Relaxed structures: GeSSe

In GeSSe, one Ge atom in 12 was replaced by Si or Ga. All runs used one cell of 36 atoms, in which the atoms and the lattice relaxed.

Si substituting for Ge in GeSSe (C2), 1 in 12, relaxed in PBEsol (GPAW):
36
Lattice="-2.7915 8.6645 -4.6471 2.7856 8.6628 4.6474 5.5779 -0.0021 -9.295" pbc="T T T"
Se 4.12 5.778 -11.628
Se 1.463 8.65 -11.608
Se 4.106 11.558 -11.612
S 4.187 2.986 -9.301
S 4.177 14.546 -9.296
S 4.129 8.818 -9.233
Ge 2.793 4.323 -8.157
Si 2.785 10.106 -8.165
Se 4.248 5.774 -6.978
Se 1.383 8.704 -7.029
Se 6.907 8.662 -6.973
Se 4.187 11.503 -7.023
Ge 2.811 1.429 -5.765
Ge 2.801 7.24 -5.81
Ge 2.771 12.97 -5.807
S 1.396 5.91 -4.666
S -1.4 8.57 -4.654
S 4.173 14.304 -4.664
S 4.234 2.73 -4.586
S 4.187 8.569 -4.645
S 1.383 11.64 -4.645
Ge -0.006 7.233 -3.511
Ge 5.573 7.219 -3.505
Ge -0.005 12.99 -3.506
Se 1.456 2.892 -2.329
Se 4.115 5.774 -2.324
Se 1.429 8.67 -2.294
Se 4.144 11.546 -2.294
Se 1.451 14.434 -2.324
Ge -0.003 4.335 -1.149
Ge -0.026 10.122 -1.118
Ge -0.003 15.884 -1.145
S 1.397 5.667 -0.004
S 4.178 8.762 0.004
S 1.391 11.453 0.004
Ge 2.785 10.108 1.141

Ga substituting for Ge in GeSSe (C2), 1 in 12, spin-polarized, relaxed in PBEsol (GPAW):
36
Lattice="-2.759 8.5048 -4.7443 2.7505 8.5025 4.7452 5.5052 -0.0033 -9.4868" pbc="T T T"
Se 4.053 5.645 -11.857
Se 1.438 8.513 -11.854
Se 4.055 11.326 -11.843
S 4.138 2.91 -9.45
S 4.166 8.523 -9.516
S 4.102 14.232 -9.485
Ga 2.746 9.919 -8.37
Ge 2.732 4.26 -8.326
Se 4.189 5.678 -7.111
Se 1.257 8.498 -7.101
Se 6.792 8.499 -7.1
Se 4.23 11.346 -7.097
Ge 2.747 1.462 -5.905
Ge 2.714 7.099 -5.909
Ge 2.777 12.761 -5.919
S 4.088 2.808 -4.78
S 4.129 8.432 -4.767
S 1.374 11.426 -4.761
S 1.394 5.721 -4.714
S -1.399 8.411 -4.705
S 4.117 14.129 -4.728
Ge 0.014 7.073 -3.574
Ge 5.492 7.092 -3.584
Ge 0 12.754 -3.577
Se 1.469 2.821 -2.351
Se 4.044 5.665 -2.371
Se 1.487 8.529 -2.427
Se 4.007 11.307 -2.432
Se 1.46 14.185 -2.372
Ge 0.001 9.873 -1.153
Ge 0.006 4.244 -1.139
Ge -0.012 15.58 -1.145
S 1.377 5.599 0.016
S 4.133 8.589 0
S 1.366 11.25 0.006
Ge 2.752 9.918 1.168
